Monoclinic Cd4Sn2S3Se3 from first principles

Cd4Sn2S3Se3 was built from Pb4Sn2S3Se3 (Cm; itself made from PbS by substitution) by replacing Pb by Cd.

How was it computed?
Our DFT code relaxed the cell in PBEsol, with our DFT code's soft PAW datasets, plane waves to 420 eV, Gaussian smearing of 0.1 eV. A copy was also relaxed with the machine-learned potential MACE-MPA-0 and r2SCAN (our DFT code).

Computing times, on virtual CPUs of a shared AMD EPYC server
Method | k-points | One run
PBEsol (our DFT code) | 8×5×8 | 2.1 min on 2 CPUs
r2SCAN (our DFT code) | 8×5×8 | 1.7 min on 2 CPUs
TM (VASP) | 8×5×8 | not given
MACE-MPA-0 | n/a | under 1 s on 1 CPU
One run is the wall time to compute the 12-atom cell from scratch, at fixed geometry with those k-points, plus any analysis of its bands, orbitals and charges, which differs between methods.

The formation energy's elemental references include the S8 molecule. The density of states is a broadened average over interpolated bands, and can be 20% or more from the value at the Fermi level itself.

What does the calculation predict?
Property | PBEsol | MACE-MPA-0 | r2SCAN
Formation energy (eV/atom) | −0.489 | −0.463 | −0.588
Volume per atom (Å³) | 22.23 | 23.68 | 23.00
Bulk modulus (GPa) | 67 | n/a | 63
Density of states within 0.4 eV of E_F (states/eV per atom) | 0.15 | n/a | 0.11

It has no band gap in PBEsol, and the states at the Fermi level are mainly Se p, S p and Sn s. The hybrid HSE06 in our DFT code has no result, as its relaxation didn't settle in 14 steps.

What is known of its stability?
At 0 K, PBEsol finds no imaginary vibration at the zone centre, though MACE-MPA-0 finds it unstable, with imaginary vibration at the zone centre (down to 48i cm⁻¹).

Where are the atoms?
The crystal is monoclinic (Cm). Its primitive cell in extended XYZ format, in Å:
12
Lattice="0 -3.9902 0 -6.8867 0 -0.0394 3.4497 1.9951 -9.6873" pbc="T T T"
S -2.241 0 -8.114
S -1.043 -1.995 -1.484
S 0.018 0 -4.858
Se -4.687 0 -1.654
Se -3.385 -1.995 -4.844
Se 1.051 -1.995 -8.218
Sn 2.313 0 -6.499
Sn -2.149 0 -3.112
Cd -3.387 -1.995 -9.646
Cd 1.015 -1.995 -3.284
Cd -3.517 -1.995 -0.1
Cd -1.165 -1.995 -6.528